BaLa2CdS5 (I4/mcm)

BaLa2CdS5 was built from BaLa2ZnS5 (I4/mcm) by replacing Zn by Cd.

How was it computed?
VASP relaxed the cell in r2SCAN, with PBE PAW potentials (S, Cd, Ba_sv_GW, La), a 520 eV cutoff, Gaussian smearing of 0.1 eV. That geometry also served for the hybrid HSE06 (VASP). A copy was also relaxed with PBEsol (VASP).

Computing times, on virtual CPUs of a shared Intel Xeon server
Method | k-points | One run
r2SCAN (VASP) | 5×5×5 | 12 min on 16 CPUs
PBEsol (VASP) | 5×5×5 | 4.3 min on 16 CPUs
r2SCAN-L (VASP) | 5×5×5 | 26 min on 16 CPUs
HSE06 (VASP) | 3×3×3 | 33 min on 16 CPUs
One run is the wall time to compute the 18-atom cell from scratch, at fixed geometry with those k-points, plus any analysis of its bands, orbitals and charges, which differs between methods.

The formation energy's elemental references include the S8 molecule.

Where are the atoms?
The crystal is tetragonal (I4/mcm). Its primitive cell in POSCAR format:
BaLa2CdS5
1.0
-4.0167 4.0167 7.1624
4.0167 -4.0167 7.1624
4.0167 4.0167 -7.1624
S Cd Ba La
10 2 2 4
Direct
0 0 0
0.5 0.5 0
0.0256 0.5256 0.8126
0.9744 0.4744 0.1874
0.5256 0.713 0.5
0.4744 0.287 0.5
0.713 0.213 0.1874
0.287 0.787 0.8126
0.213 0.0256 0.5
0.787 0.9744 0.5
0.75 0.25 0.5
0.25 0.75 0.5
0.25 0.25 0
0.75 0.75 0
0.662 0.162 0.824
0.338 0.838 0.176
0.162 0.338 0.5
0.838 0.662 0.5

What is known of its stability?
At 0 K, the machine-learned potential PET-OMat-S finds no imaginary vibration at the zone centre.

What does the calculation predict?
Band gap (eV): r2SCAN gives 1.59, HSE06 gives 2.06, PBEsol gives 1.05
Formation energy (eV/atom): r2SCAN gives −2.100, PBEsol gives −1.839
Volume per atom (Å³): r2SCAN gives 25.68, PBEsol gives 24.55

In r2SCAN the gap is direct; the valence edge is mainly S p; the conduction edge is mainly La d.